Relaxed structures: LaYAl2O6

Biaxial strain was applied to LaYAl2O6 in the (001) plane. Positive strain is tensile. The atoms and the rest of the lattice relaxed, so that the only stress is the imposed one.

LaYAl2O6 (I-42m), -1.2% biaxial strain in the (001) plane, relaxed in PBEsol (Quantum ESPRESSO):
{"group": "I-42m", "cell": {"a": 5.199, "c": 7.614}, "sites": [["Al", "4d", 0, 0.5, 0.25], ["La", "2a", 0, 0, 0], ["O", "4c", 0, 0.5, 0], ["O", "8i", 0.1989, 0.1989, 0.7374], ["Y", "2b", 0, 0, 0.5]]}

LaYAl2O6 (I-42m), -2.4% biaxial strain in the (001) plane, relaxed in PBEsol (Quantum ESPRESSO):
{"group": "I-42m", "cell": {"a": 5.136, "c": 7.687}, "sites": [["Al", "4d", 0, 0.5, 0.25], ["La", "2a", 0, 0, 0], ["O", "4c", 0, 0.5, 0], ["O", "8i", 0.1981, 0.1981, 0.7369], ["Y", "2b", 0, 0, 0.5]]}

LaYAl2O6 (I-42m), -3.6% biaxial strain in the (001) plane, relaxed in PBEsol (Quantum ESPRESSO):
{"group": "I-42m", "cell": {"a": 5.073, "c": 7.766}, "sites": [["Al", "4d", 0, 0.5, 0.25], ["La", "2a", 0, 0, 0], ["O", "4c", 0, 0.5, 0], ["O", "8i", 0.1969, 0.1969, 0.7362], ["Y", "2b", 0, 0, 0.5]]}

LaYAl2O6 (I-42m), -3.6% biaxial strain in the (001) plane, other dimensions held, relaxed in PBEsol (Quantum ESPRESSO):
{"group": "I-42m", "cell": {"a": 5.073, "c": 7.546}, "sites": [["Al", "4d", 0, 0.5, 0.25], ["La", "2a", 0, 0, 0], ["O", "4c", 0, 0.5, 0], ["O", "8i", 0.1996, 0.1996, 0.7372], ["Y", "2b", 0, 0, 0.5]]}
